Relaxed structures: Sr2SiO4

In Sr2SiO4, every Si atom was replaced by Ti, V or Pb. Each began in the structure of Sr2SiO4, and the atoms and the lattice relaxed within its symmetry.

Sr2SiO4 (I4/mmm), relaxed in r2SCAN (VASP):
{"group": "I4/mmm", "cell": {"a": 3.709, "c": 12.26}, "sites": [["O", "4c", 0, 0.5, 0], ["O", "4e", 0, 0, 0.1465], ["Si", "2a", 0, 0, 0], ["Sr", "4e", 0, 0, 0.3552]]}

Sr2TiO4 (I4/mmm), relaxed in r2SCAN (VASP):
{"group": "I4/mmm", "cell": {"a": 3.894, "c": 12.612}, "sites": [["O", "4c", 0, 0.5, 0], ["O", "4e", 0, 0, 0.1579], ["Sr", "4e", 0, 0, 0.3547], ["Ti", "2a", 0, 0, 0]]}

Sr2PbO4 (I4/mmm), unstable to distortion according to a learned potential, relaxed in r2SCAN (VASP):
{"group": "I4/mmm", "cell": {"a": 4.246, "c": 12.662}, "sites": [["O", "4c", 0, 0.5, 0], ["O", "4e", 0, 0, 0.1693], ["Pb", "2a", 0, 0, 0], ["Sr", "4e", 0, 0, 0.3559]]}
